Relaxed structures: PtCuAsS2

A uniaxial stress strained PtCuAsS2 along [010]. Positive strain is tensile. Indices refer to the conventional cell of the ordered crystal (Cmc21). The atoms and the rest of the lattice relaxed, so that the only stress is the imposed one.

PtCuAsS2 (Cmc21), -2.4% uniaxial strain along [010], relaxed in r2SCAN:
{"group": "Cmc2_1", "cell": {"a": 3.812, "b": 15.449, "c": 5.891}, "sites": [["As", "4a", 0, 0.2669, 0.8661], ["Cu", "4a", 0, 0.0529, 0.2678], ["Pt", "4a", 0, 0.3239, 0.256], ["S", "4a", 0, 0.0827, 0.6416], ["S", "4a", 0, 0.3846, 0.6345]]}

PtCuAsS2 (Cmc21), -2.4% uniaxial strain along [010], relaxed in PBEsol:
{"group": "Cmc2_1", "cell": {"a": 3.804, "b": 15.268, "c": 5.852}, "sites": [["As", "4a", 0, 0.2665, 0.868], ["Cu", "4a", 0, 0.0539, 0.266], ["Pt", "4a", 0, 0.3249, 0.2575], ["S", "4a", 0, 0.0829, 0.6407], ["S", "4a", 0, 0.386, 0.6338]]}

PtCuAsS2 (Cmc21), -1.2% uniaxial strain along [010], relaxed in r2SCAN:
{"group": "Cmc2_1", "cell": {"a": 3.789, "b": 15.639, "c": 5.88}, "sites": [["As", "4a", 0, 0.2671, 0.8653], ["Cu", "4a", 0, 0.0522, 0.268], ["Pt", "4a", 0, 0.3238, 0.2556], ["S", "4a", 0, 0.0824, 0.6426], ["S", "4a", 0, 0.3838, 0.6345]]}

PtCuAsS2 (Cmc21), -1.2% uniaxial strain along [010], relaxed in PBEsol:
{"group": "Cmc2_1", "cell": {"a": 3.781, "b": 15.455, "c": 5.841}, "sites": [["As", "4a", 0, 0.2667, 0.8672], ["Cu", "4a", 0, 0.0532, 0.2662], ["Pt", "4a", 0, 0.3248, 0.257], ["S", "4a", 0, 0.0825, 0.6417], ["S", "4a", 0, 0.3852, 0.6339]]}

PtCuAsS2 (Cmc21), +1.2% uniaxial strain along [010], relaxed in r2SCAN:
{"group": "Cmc2_1", "cell": {"a": 3.745, "b": 16.019, "c": 5.862}, "sites": [["As", "4a", 0, 0.2674, 0.636], ["Cu", "4a", 0, 0.0509, 0.2316], ["Pt", "4a", 0, 0.3235, 0.2451], ["S", "4a", 0, 0.0819, 0.8556], ["S", "4a", 0, 0.3823, 0.8656]]}

PtCuAsS2 (Cmc21), +1.2% uniaxial strain along [010], relaxed in PBEsol:
{"group": "Cmc2_1", "cell": {"a": 3.736, "b": 15.831, "c": 5.821}, "sites": [["As", "4a", 0, 0.267, 0.6342], ["Cu", "4a", 0, 0.0519, 0.2334], ["Pt", "4a", 0, 0.3245, 0.2438], ["S", "4a", 0, 0.0819, 0.8565], ["S", "4a", 0, 0.3838, 0.8661]]}

PtCuAsS2 (Cmc21), +2.4% uniaxial strain along [010], relaxed in r2SCAN:
{"group": "Cmc2_1", "cell": {"a": 3.724, "b": 16.209, "c": 5.854}, "sites": [["As", "4a", 0, 0.2675, 0.8634], ["Cu", "4a", 0, 0.0503, 0.2686], ["Pt", "4a", 0, 0.3234, 0.2545], ["S", "4a", 0, 0.0816, 0.6452], ["S", "4a", 0, 0.3815, 0.6343]]}

PtCuAsS2 (Cmc21), +2.4% uniaxial strain along [010], relaxed in PBEsol:
{"group": "Cmc2_1", "cell": {"a": 3.713, "b": 16.018, "c": 5.812}, "sites": [["As", "4a", 0, 0.2671, 0.8651], ["Cu", "4a", 0, 0.0513, 0.2668], ["Pt", "4a", 0, 0.3244, 0.2558], ["S", "4a", 0, 0.0815, 0.6444], ["S", "4a", 0, 0.3831, 0.6339]]}

PtCuAsS2 (Cmc21), +2.4% uniaxial strain along [010], other dimensions held, relaxed in r2SCAN:
{"group": "Cmc2_1", "cell": {"a": 3.766, "b": 16.209, "c": 5.871}, "sites": [["As", "4a", 0, 0.2671, 0.6365], ["Cu", "4a", 0, 0.0505, 0.2319], ["Pt", "4a", 0, 0.3232, 0.2454], ["S", "4a", 0, 0.0821, 0.8549], ["S", "4a", 0, 0.3814, 0.8652]]}

PtCuAsS2 (Cmc21), +2.4% uniaxial strain along [010], other dimensions held, relaxed in PBEsol:
{"group": "Cmc2_1", "cell": {"a": 3.758, "b": 16.018, "c": 5.831}, "sites": [["As", "4a", 0, 0.2666, 0.8653], ["Cu", "4a", 0, 0.0516, 0.2661], ["Pt", "4a", 0, 0.3243, 0.256], ["S", "4a", 0, 0.0821, 0.6442], ["S", "4a", 0, 0.383, 0.6344]]}
